HfZr3S8 (P-42m)

This crystal was built from HfZr3O8 (P-42m; itself made from ZrO2 by substitution) by replacing O by S.

How was it computed?
VASP relaxed the cell in PBE, with PBE PAW potentials (S, Zr_sv, Hf_pv), a 520 eV cutoff, Gaussian smearing of 0.02 eV. That geometry also served for the hybrid HSE06@PBE (GPAW). A copy was also relaxed with the machine-learned potential SevenNet-0.

Computing times, on virtual CPUs of a shared server
Method | k-points | One run
PBE (VASP) | 5×5×4 | not given
r2SCAN+rVV10 (VASP) | 5×5×4 | not given
HSE06@PBE (GPAW) | 3×3×3 | 2.6 min on 6 CPUs
SevenNet-0 | n/a | under 1 s on 1 CPU
One run is the wall time to compute the 12-atom cell from scratch, at fixed geometry with those k-points, plus any analysis of its bands, orbitals and charges, which differs between methods.

A machine-learned potential finds that this structure, once disturbed, distorts and gains at least 178 meV per atom. The relaxed crystal lies within 0.1 Å of the higher symmetry P-43m. In a test of crystals so near a higher symmetry, about one in twenty had stopped over 1 meV per atom short of its minimum. The formation energy's elemental references include the S8 molecule.

What does the calculation predict?
Property | Method and value
Band gap (eV) | PBE gives 0.95, HSE06@PBE gives 2.08
Formation energy (eV/atom) | PBE gives −1.336, SevenNet-0 gives −1.395
Volume per atom (Å³) | PBE gives 20.65, SevenNet-0 gives 20.64
Harmonic-mean electron mass (m_e) | PBE gives 0.475
Highest TO phonon at Γ (cm⁻¹) | PBE gives 374, SevenNet-0 gives 338

In PBE the gap is direct; the valence edge is mainly S p; the conduction edge is mainly Zr d.

What is known of its stability?
At 0 K, PBE finds it unstable against strain.

Where are the atoms?
The crystal is tetragonal (P-42m). Its primitive cell in fractional coordinates:
a, b, c = 6.278, 6.278, 6.288 Å; α, β, γ = 90°, 90°, 90°
S 0.7112 0.2888 0.2904
S 0.7736 0.2264 0.7763
S 0.2888 0.2888 0.7096
S 0.2264 0.2264 0.2237
S 0.2888 0.7112 0.2904
S 0.2264 0.7736 0.7763
S 0.7112 0.7112 0.7096
S 0.7736 0.7736 0.2237
Zr 0 0.5 0.5
Zr 0.5 0.5 0
Zr 0.5 0 0.5
Hf 0 0 0